RhCuAl2 (P4/mmm)

This crystal was derived from NiCuAl2 (P4/mmm; itself made from NiAl by substitution) by replacing Ni by Rh.

How was it computed?
We optimised the atoms and lattice with plane-wave PBEsol in VASP, keeping the symmetry. For comparison we relaxed it with the machine-learned potential MACE-MPA-0 and PBE (GPAW).

Computing times, on virtual CPUs of a shared server
Method | k-points | One run
PBEsol (VASP) | 13×13×6 | not given
PBE (GPAW) | 13×13×6 | 62 s on 2 CPUs
r2SCAN (VASP) | 13×13×6 | not given
MACE-MPA-0 | n/a | under 1 s on 1 CPU
One run is the wall time to compute the 4-atom cell from scratch, at fixed geometry with those k-points, plus any analysis of its bands, orbitals and charges, which differs between methods.

The density of states is a broadened average over interpolated bands, and can be 20% or more from the value at the Fermi level itself. The Fermi velocity is from interpolated bands, which at times puts it 10 to 20% too low.

What does the calculation predict?
Property | Method and value
Formation energy (eV/atom) | PBEsol gives −0.656, MACE-MPA-0 gives −0.657, PBE gives −0.630
Volume per atom (Å³) | PBEsol gives 13.05, MACE-MPA-0 gives 13.30, PBE gives 13.55
Bulk modulus (GPa) | PBEsol gives 166, MACE-MPA-0 gives 151
Density of states at E_F (states/eV per atom) | PBEsol gives 0.29, PBE gives 0.31
Shear modulus (GPa) | PBEsol gives 73, MACE-MPA-0 gives 65
Debye temperature from elasticity (K) | PBEsol gives 455, MACE-MPA-0 gives 432
Highest phonon at Γ (cm⁻¹) | PBEsol gives 371, MACE-MPA-0 gives 333
Mean Fermi velocity (10⁵ m/s) | PBEsol gives 7.2, PBE gives 7.0

It has no band gap in PBEsol.

What is known of its stability?
At 0 K, PBEsol finds no imaginary vibration at the zone centre.

Where are the atoms?
The crystal is tetragonal, P4/mmm (No. 123), with a = 2.963 Å, c = 5.945 Å. Its sites are Al 2h (1/2, 1/2, 0.250); Rh 1a (0, 0, 0); Cu 1b (0, 0, 1/2).